Tetragonal Nb4Ru5Zn from first principles

The starting structure is a calculated one from the Alexandria database (agm003639409).

We optimised the atoms and lattice with plane-wave r2SCAN in our DFT code, keeping the symmetry. We then ran the hybrid HSE06 (our DFT code) on the result. For comparison we relaxed it with PBEsol (our DFT code) and the machine-learned potential MACE-MPA-0.

Computing times, on virtual CPUs of a shared AMD EPYC server
Method | k-points | One run
r2SCAN (our DFT code) | 10×10×2 | 51 s on 1 CPU
r2SCAN (VASP) | 10×10×2 | not given
PBEsol (our DFT code) | 10×10×2 | 40 s on 1 CPU
r2SCAN+D3(BJ)-ATM (our DFT code) | 10×10×2 | 41 s on 1 CPU
HSE06 (our DFT code) | 10×10×2 | 43 s on 6 CPUs
MACE-MPA-0 | n/a | under 1 s on 1 CPU
One run is the wall time to compute the 10-atom cell from scratch, at fixed geometry with those k-points, plus any analysis of its bands, orbitals and charges, which differs between methods.

HSE06 tends to make a metal's bands too wide and its moments too large, so a GGA is often nearer to measurement. The density of states is a broadened average over interpolated bands, and can be 20% or more from the value at the Fermi level itself.

Tetragonal, P4/mmm (No. 123), with a = 3.157 Å, c = 15.368 Å
Zn 1b (0, 0, 1/2)
Nb 2g (0, 0, 0.1022), 2g (0, 0, 0.3117)
Ru 1c (1/2, 1/2, 0), 2h (1/2, 1/2, 0.2046), 2h (1/2, 1/2, 0.4026)

Property | r2SCAN | HSE06 | PBEsol | MACE-MPA-0
Formation energy (eV/atom) | −0.298 | n/a | −0.229 | −0.235
Volume per atom (Å³) | 15.32 | n/a | 15.04 | 15.70
Density of states at E_F (states/eV per atom) | 0.95 | 0.63 | 0.98 | n/a
Highest phonon at Γ (cm⁻¹) | n/a | n/a | 241 | 233

It has no band gap in r2SCAN, and the states at the Fermi level are mainly Ru d and Nb d. It has none in HSE06 either.

At 0 K, MACE-MPA-0 finds almost no stiffness against one strain.